Relaxed structures: InGaN2

Films of InGaN2 were cut with (010) or (100) faces. Each has the bulk's composition, and bare surfaces. Indices refer to the conventional cell of the ordered crystal (Pmc21). On the hexagonal axes of the simpler crystal in which Ga and In aren't told apart, (010) is of the type {10-10} and (100) is of the type {11-20}. The in-plane lattice was held at the bulk's, and all atoms relaxed.

InGaN2 (Pmc21), relaxed in HSE06:
{"group": "Pmc2_1", "cell": {"a": 3.343, "b": 11.651, "c": 5.457}, "sites": [["Ga", "2a", 0, 0.1747, 0.4973], ["Ga", "2b", 0.5, 0.4153, 0.5023], ["In", "2a", 0, 0.3414, 0.0022], ["In", "2b", 0.5, 0.0811, 0.9999], ["N", "2a", 0, 0.1702, 0.1423], ["N", "2a", 0, 0.3352, 0.6042], ["N", "2b", 0.5, 0.098, 0.6057], ["N", "2b", 0.5, 0.4324, 0.1461]]}

InGaN2 (Pmc21), relaxed in PBEsol:
{"group": "Pmc2_1", "cell": {"a": 3.339, "b": 11.648, "c": 5.467}, "sites": [["Ga", "2a", 0, 0.1747, 0.4974], ["Ga", "2b", 0.5, 0.4152, 0.5022], ["In", "2a", 0, 0.3414, 0.0014], ["In", "2b", 0.5, 0.0808, 0.9992], ["N", "2a", 0, 0.1703, 0.1433], ["N", "2a", 0, 0.3352, 0.6039], ["N", "2b", 0.5, 0.0984, 0.6055], ["N", "2b", 0.5, 0.4328, 0.1471]]}

InGaN2 (Pmc21), relaxed in r2SCAN:
{"group": "Pmc2_1", "cell": {"a": 3.344, "b": 11.668, "c": 5.472}, "sites": [["Ga", "2a", 0, 0.1749, 0.497], ["Ga", "2b", 0.5, 0.4152, 0.5022], ["In", "2a", 0, 0.3417, 0.0018], ["In", "2b", 0.5, 0.0809, 0.9995], ["N", "2a", 0, 0.1704, 0.1434], ["N", "2a", 0, 0.3352, 0.6034], ["N", "2b", 0.5, 0.0986, 0.6051], ["N", "2b", 0.5, 0.4331, 0.1475]]}

The (010) surface of InGaN2 (Pmc21), 11.6 Å film, relaxed in HSE06:
16
Lattice="5.4572 0 0 0 3.3432 0 0 0 22.7659" pbc="T T F"
N 3.301 1.672 6.724
In 5.33 1.672 6.727
N 0.811 0 7.528
Ga 2.754 0 7.514
N 3.308 0 9.464
In 0.013 0 9.578
Ga 2.764 1.672 10.372
N 0.818 1.672 10.596
N 3.546 1.672 12.17
Ga 0.035 1.672 12.393
In 2.742 0 13.188
N 0.58 0 13.302
N 3.54 0 15.238
Ga 0.026 0 15.252
N 0.573 1.672 16.042
In 2.602 1.672 16.039

The (010) surface of InGaN2 (Pmc21), 11.6 Å film, relaxed in PBEsol:
16
Lattice="5.4675 0 0 0 3.339 0 0 0 22.7659" pbc="T T F"
N 3.3 1.67 6.716
In 5.338 1.67 6.724
N 0.824 0 7.534
Ga 2.764 0 7.517
N 3.311 0 9.463
In 0.008 0 9.574
Ga 2.767 1.67 10.373
N 0.823 1.67 10.601
N 3.557 1.67 12.165
Ga 0.034 1.67 12.393
In 2.742 0 13.191
N 0.577 0 13.303
Ga 0.031 0 15.249
N 3.558 0 15.232
N 0.566 1.67 16.05
In 2.604 1.67 16.042

The (010) surface of InGaN2 (Pmc21), 11.6 Å film, relaxed in r2SCAN:
16
Lattice="5.4723 0 0 0 3.3439 0 0 0 22.7659" pbc="T T F"
N 3.309 1.672 6.726
In 5.351 1.672 6.702
N 0.823 0 7.528
Ga 2.763 0 7.514
N 3.309 0 9.462
In 0.008 0 9.574
Ga 2.767 1.672 10.372
N 0.823 1.672 10.603
N 3.559 1.672 12.163
Ga 0.031 1.672 12.394
In 2.744 0 13.192
N 0.573 0 13.304
N 3.559 0 15.238
Ga 0.027 0 15.252
N 0.572 1.672 16.04
In 2.615 1.672 16.064

The (100) surface of InGaN2 (Pmc21), 8.3 Å film, relaxed in HSE06:
40
Lattice="11.6505 0 0 0 5.4572 0 0 0 19.6784" pbc="T T F"
N 10.51 0.604 6.524
N 5.016 0.846 6.469
N 1.141 3.332 6.524
N 6.635 3.574 6.469
In 10.84 2.622 6.605
In 0.811 5.351 6.605
Ga 5.064 2.655 6.778
Ga 6.587 5.383 6.778
In 3.935 0.032 8.101
Ga 9.622 0.014 8.144
N 1.962 0.802 8.123
Ga 2.029 2.743 8.144
In 7.716 2.761 8.101
N 9.688 3.531 8.123
N 7.751 0.593 8.186
N 3.899 3.322 8.186
In 0.944 0.024 9.839
Ga 6.789 0.017 9.839
N 10.501 0.594 9.839
N 4.997 0.788 9.839
Ga 4.862 2.745 9.839
In 10.707 2.753 9.839
N 1.149 3.322 9.839
N 6.653 3.516 9.839
Ga 9.622 0.014 11.535
N 7.751 0.593 11.492
Ga 2.029 2.743 11.535
N 3.899 3.322 11.492
In 3.935 0.032 11.578
N 1.962 0.802 11.555
In 7.716 2.761 11.578
N 9.688 3.531 11.555
Ga 5.064 2.655 12.9
Ga 6.587 5.383 12.9
In 10.84 2.622 13.074
In 0.811 5.351 13.074
N 10.51 0.604 13.155
N 5.016 0.846 13.21
N 1.141 3.332 13.155
N 6.635 3.574 13.21

The (100) surface of InGaN2 (Pmc21), 8.3 Å film, relaxed in PBEsol:
40
Lattice="11.6479 0 0 0 5.4675 0 0 0 19.6784" pbc="T T F"
N 10.488 0.595 6.511
N 5.009 0.849 6.453
N 1.159 3.328 6.511
N 6.639 3.582 6.453
In 10.846 2.618 6.612
In 0.802 5.352 6.612
Ga 5.068 2.659 6.786
Ga 6.58 5.392 6.786
In 3.937 0.032 8.101
Ga 9.62 0.017 8.146
N 1.964 0.812 8.124
Ga 2.028 2.751 8.146
In 7.711 2.765 8.101
N 9.684 3.545 8.124
N 7.752 0.597 8.189
N 3.896 3.331 8.189
In 0.942 0.022 9.839
Ga 6.788 0.021 9.839
N 10.494 0.595 9.839
N 5 0.799 9.839
Ga 4.86 2.755 9.839
In 10.706 2.756 9.839
N 1.154 3.329 9.839
N 6.648 3.533 9.839
Ga 9.62 0.017 11.533
N 7.752 0.597 11.489
Ga 2.028 2.751 11.533
N 3.896 3.331 11.489
In 3.937 0.032 11.577
N 1.964 0.812 11.554
In 7.711 2.765 11.577
N 9.684 3.545 11.554
Ga 5.068 2.659 12.892
Ga 6.58 5.392 12.892
In 10.846 2.618 13.066
In 0.802 5.352 13.066
N 10.488 0.595 13.168
N 5.009 0.849 13.225
N 1.159 3.328 13.168
N 6.639 3.582 13.225

The (100) surface of InGaN2 (Pmc21), 8.3 Å film, relaxed in r2SCAN:
40
Lattice="11.6681 0 0 0 5.4723 0 0 0 19.6784" pbc="T T F"
N 10.515 0.6 6.521
N 5.028 0.854 6.462
N 1.153 3.336 6.521
N 6.64 3.59 6.462
In 10.854 2.63 6.594
In 0.814 5.367 6.594
Ga 5.071 2.664 6.776
Ga 6.597 5.4 6.776
In 3.943 0.03 8.098
Ga 9.634 0.013 8.144
N 1.967 0.811 8.123
Ga 2.034 2.749 8.144
In 7.725 2.766 8.098
N 9.701 3.547 8.123
N 7.764 0.591 8.188
N 3.904 3.327 8.188
In 0.943 0.02 9.839
Ga 6.799 0.015 9.839
N 10.51 0.591 9.839
N 5.012 0.795 9.839
Ga 4.869 2.751 9.839
In 10.725 2.756 9.839
N 1.159 3.327 9.839
N 6.656 3.531 9.839
Ga 9.634 0.013 11.534
N 7.764 0.591 11.491
Ga 2.034 2.749 11.534
N 3.904 3.327 11.491
In 3.943 0.03 11.58
N 1.967 0.811 11.556
In 7.725 2.766 11.58
N 9.701 3.547 11.556
Ga 5.071 2.664 12.903
Ga 6.597 5.4 12.903
In 10.854 2.63 13.084
In 0.814 5.367 13.084
N 10.515 0.6 13.157
N 5.028 0.854 13.217
N 1.153 3.336 13.157
N 6.64 3.59 13.217
